Relaxed structures: CrRu5Si4

One point defect at a time was put into CrRu5Si4: Cr vacancy; Ru vacancy (site 2 of 3); Ru vacancy (site 3 of 3). The perfect cell has 40 atoms. Its lattice was held, and the atoms relaxed.

A neutral Cr vacancy in CrRu5Si4 (P4/mmm), 40-atom cell, spin-polarized, not the ground state, relaxed in r2SCAN:
{"group": "I4/mmm", "cell": {"a": 5.827, "c": 29.612}, "sites": [["Cr", "2b", 0, 0, 0.5], ["Cr", "4c", 0, 0.5, 0], ["Ru", "8f", 0.25, 0.25, 0.25], ["Ru", "16m", 0.2477, 0.2477, 0.0532], ["Ru", "16m", 0.2498, 0.2498, 0.3486], ["Si", "4e", 0, 0, 0.1], ["Si", "4e", 0, 0, 0.1995], ["Si", "4e", 0, 0, 0.3001], ["Si", "4e", 0, 0, 0.4037], ["Si", "8g", 0, 0.5, 0.0999], ["Si", "8g", 0, 0.5, 0.2]]}

A neutral Cr vacancy in CrRu5Si4 (P4/mmm), 40-atom cell, spin-polarized, not the ground state, relaxed in PBEsol:
{"group": "I4/mmm", "cell": {"a": 5.789, "c": 29.599}, "sites": [["Cr", "2b", 0, 0, 0.5], ["Cr", "4c", 0, 0.5, 0], ["Ru", "8f", 0.25, 0.25, 0.25], ["Ru", "16m", 0.2477, 0.2477, 0.0517], ["Ru", "16m", 0.2497, 0.2497, 0.3493], ["Si", "4e", 0, 0, 0.0998], ["Si", "4e", 0, 0, 0.1995], ["Si", "4e", 0, 0, 0.3001], ["Si", "4e", 0, 0, 0.4038], ["Si", "8g", 0, 0.5, 0.0998], ["Si", "8g", 0, 0.5, 0.1999]]}

A neutral Ru vacancy (site 2 of 3) in CrRu5Si4 (P4/mmm), 40-atom cell, spin-polarized, not the ground state, relaxed in r2SCAN:
{"group": "I4mm", "cell": {"a": 5.827, "c": 29.612}, "sites": [["Cr", "8c", 0.2443, 0.2443, 0.2508], ["Ru", "2a", 0, 0, 0.097], ["Ru", "2a", 0, 0, 0.194], ["Ru", "2a", 0, 0, 0.4002], ["Ru", "2a", 0, 0, 0.4994], ["Ru", "2a", 0, 0, 0.5976], ["Ru", "2a", 0, 0, 0.6953], ["Ru", "2a", 0, 0, 0.8047], ["Ru", "2a", 0, 0, 0.9008], ["Ru", "2a", 0, 0, 0.9994], ["Ru", "4b", 0, 0.5, 0.0004], ["Ru", "4b", 0, 0.5, 0.0984], ["Ru", "4b", 0, 0.5, 0.1956], ["Ru", "4b", 0, 0.5, 0.3068], ["Ru", "4b", 0, 0.5, 0.403], ["Si", "8c", 0.2435, 0.2435, 0.35], ["Si", "8c", 0.2479, 0.2479, 0.9503], ["Si", "8c", 0.249, 0.249, 0.6491], ["Si", "8c", 0.2497, 0.2497, 0.0495]]}

A neutral Ru vacancy (site 2 of 3) in CrRu5Si4 (P4/mmm), 40-atom cell, spin-polarized, not the ground state, relaxed in PBEsol:
{"group": "I4mm", "cell": {"a": 5.789, "c": 29.599}, "sites": [["Cr", "8c", 0.2392, 0.2392, 0.2518], ["Ru", "2a", 0, 0, 0.0983], ["Ru", "2a", 0, 0, 0.1961], ["Ru", "2a", 0, 0, 0.4007], ["Ru", "2a", 0, 0, 0.5002], ["Ru", "2a", 0, 0, 0.5996], ["Ru", "2a", 0, 0, 0.6998], ["Ru", "2a", 0, 0, 0.8027], ["Ru", "2a", 0, 0, 0.8997], ["Ru", "2a", 0, 0, 0.9996], ["Ru", "4b", 0, 0.5, 0.0001], ["Ru", "4b", 0, 0.5, 0.0992], ["Ru", "4b", 0, 0.5, 0.1977], ["Ru", "4b", 0, 0.5, 0.3037], ["Ru", "4b", 0, 0.5, 0.4012], ["Si", "8c", 0.2387, 0.2387, 0.3487], ["Si", "8c", 0.2478, 0.2478, 0.9495], ["Si", "8c", 0.248, 0.248, 0.6495], ["Si", "8c", 0.2498, 0.2498, 0.0493]]}

A neutral Ru vacancy (site 3 of 3) in CrRu5Si4 (P4/mmm), 40-atom cell, spin-polarized, not the ground state, relaxed in r2SCAN:
{"group": "I4mm", "cell": {"a": 5.827, "c": 29.612}, "sites": [["Cr", "8c", 0.2495, 0.2495, 0.25], ["Ru", "2a", 0, 0, 0.0977], ["Ru", "2a", 0, 0, 0.1947], ["Ru", "2a", 0, 0, 0.3071], ["Ru", "2a", 0, 0, 0.4987], ["Ru", "2a", 0, 0, 0.5975], ["Ru", "2a", 0, 0, 0.6951], ["Ru", "2a", 0, 0, 0.8055], ["Ru", "2a", 0, 0, 0.9021], ["Ru", "2a", 0, 0, 0.9993], ["Ru", "4b", 0, 0.5, 0.0977], ["Ru", "4b", 0, 0.5, 0.1951], ["Ru", "4b", 0, 0.5, 0.3061], ["Ru", "4b", 0, 0.5, 0.4024], ["Ru", "4b", 0, 0.5, 0.4995], ["Si", "8c", 0.2459, 0.2459, 0.4501], ["Si", "8c", 0.2489, 0.2489, 0.0495], ["Si", "8c", 0.2495, 0.2495, 0.3512], ["Si", "8c", 0.2497, 0.2497, 0.6489]]}

A neutral Ru vacancy (site 3 of 3) in CrRu5Si4 (P4/mmm), 40-atom cell, spin-polarized, not the ground state, relaxed in PBEsol (doubtful: the cells may differ in a second way, such as a distortion that only some of them made, so their differences needn't come from the stated change):
{"group": "I4mm", "cell": {"a": 5.789, "c": 29.599}, "sites": [["Cr", "8c", 0.2183, 0.2183, 0.7504], ["Ru", "2a", 0, 0, 0.0013], ["Ru", "2a", 0, 0, 0.0991], ["Ru", "2a", 0, 0, 0.199], ["Ru", "2a", 0, 0, 0.3003], ["Ru", "2a", 0, 0, 0.4974], ["Ru", "2a", 0, 0, 0.5962], ["Ru", "2a", 0, 0, 0.6914], ["Ru", "2a", 0, 0, 0.81], ["Ru", "2a", 0, 0, 0.9043], ["Ru", "4b", 0, 0.5, 0.0983], ["Ru", "4b", 0, 0.5, 0.1967], ["Ru", "4b", 0, 0.5, 0.3042], ["Ru", "4b", 0, 0.5, 0.4006], ["Ru", "4b", 0, 0.5, 0.4991], ["Si", "8c", 0.2354, 0.2354, 0.3512], ["Si", "8c", 0.2422, 0.2422, 0.1496], ["Si", "8c", 0.2486, 0.2486, 0.4497], ["Si", "8c", 0.2492, 0.2492, 0.5494]]}
